Relaxed structures: HfSSe

In HfSSe at 2 GPa, every Hf atom was replaced by Mo or Sn. Each began in the structure of HfSSe, and the atoms and the lattice relaxed at 2 GPa within its symmetry.

HfSSe (P-3m1), at 2 GPa, relaxed in rev-vdW-DF2 (VASP):
{"group": "P-3m1", "cell": {"a": 3.636, "c": 11.624}, "sites": [["Hf", "1a", 0, 0, 0], ["Hf", "1b", 0, 0, 0.5], ["S", "2d", "1/3", "2/3", 0.6235], ["Se", "2d", "1/3", "2/3", 0.1388]]}

MoSSe (P-3m1), at 2 GPa, relaxed in rev-vdW-DF2 (VASP):
{"group": "P-3m1", "cell": {"a": 3.233, "c": 12.038}, "sites": [["Mo", "1a", 0, 0, 0], ["Mo", "1b", 0, 0, 0.5], ["S", "2d", "1/3", "2/3", 0.6287], ["Se", "2d", "1/3", "2/3", 0.1436]]}

SnSSe (P-3m1), at 2 GPa, relaxed in rev-vdW-DF2 (VASP):
{"group": "P-3m1", "cell": {"a": 3.749, "c": 11.454}, "sites": [["S", "2d", "1/3", "2/3", 0.627], ["Se", "2d", "1/3", "2/3", 0.1417], ["Sn", "1a", 0, 0, 0], ["Sn", "1b", 0, 0, 0.5]]}
